Computed properties of Cr2NiCu (P4/mmm)

Cr2NiCu was derived from Cr2PtCu (P4/mmm) by replacing Pt by Ni.

The geometry is from PBEsol (420 eV cutoff) under symmetry constraints. Values from the hybrid HSE12, the machine-learned potential PET-OMat-S and r2SCAN follow a separate relaxation.

Computing times, on virtual CPUs of a shared AMD EPYC server
Method | k-points | One run
PBEsol | 10×10×5 | 56 s on 1 CPU
r2SCAN | 10×10×5 | 80 s on 1 CPU
HSE12 | 8×8×4 | 76 s on 8 CPUs
PET-OMat-S | n/a | under 1 s on 1 CPU
PBEsol+DMFT (w2dynamics) | 20×20×18 | not given
One run is the wall time to compute the 8-atom cell from scratch, at fixed geometry with those k-points, plus any analysis of its bands, orbitals and charges, which differs between methods. DMFT's k-points and times are for primitive cells, which can have fewer atoms, and one run covers its bands and all the iterations of its loop.

HSE12 tends to make a metal's bands too wide and its moments too large, so a GGA is often nearer to measurement. HSE12 is a refit of the screened hybrid HSE06, with more exact exchange. The density of states is a broadened average over interpolated bands, and can be 20% or more from the value at the Fermi level itself. Bulk Cr2NiCu was computed with one antiparallel order, which can lower its symmetry. At its relaxed geometry under PBEsol, the parallel order ends about 40 meV per magnetic atom higher, and no other order was tried.

data_Cr2NiCu
_symmetry_space_group_name_H-M 'P4/mmm'
_symmetry_Int_Tables_number 123
_cell_length_a 3.419
_cell_length_b 3.419
_cell_length_c 3.809
_cell_angle_alpha 90
_cell_angle_beta 90
_cell_angle_gamma 90
loop_
_atom_site_label
_atom_site_fract_x
_atom_site_fract_y
_atom_site_fract_z
Cr1 0 0.5 0.5
Cu1 0.5 0.5 0
Ni1 0 0 0

Property | Method and value
Formation energy (eV/atom) | PBEsol gives 0.173, PET-OMat-S gives 0.179, r2SCAN gives 0.166
Volume per atom (Å³) | PBEsol gives 11.13, HSE12 gives 13.50, PET-OMat-S gives 11.36, r2SCAN gives 12.05
Bulk modulus (GPa) | PET-OMat-S gives 211
Density of states within 0.4 eV of E_F (states/eV per atom) | PBEsol gives 1.05, HSE12 gives 0.41, r2SCAN gives 1.04

It has no band gap in PBEsol, and the states at the Fermi level are mainly Cr d and Ni d. It has none in HSE12 either. The hybrid HSE06 in a DFT program has no result, as its electronic state failed the program's own checks. Dynamical mean-field theory (PBEsol+DMFT in w2dynamics; U = 4.5 eV and J = 0.7 eV on Cr d; U = 9.4 eV and J = 0.98 eV on Cu d; U = 8.5 eV and J = 0.93 eV on Ni d) describes the paramagnet at 600 K. Such results depend on U and J. The paramagnet is a Fermi liquid. It has a mass enhancement of 1.6 and no large unscreened d moment.

At 0 K, PET-OMat-S finds no imaginary vibration in a supercell of 32 atoms. In PBEsol it is unstable against its elements.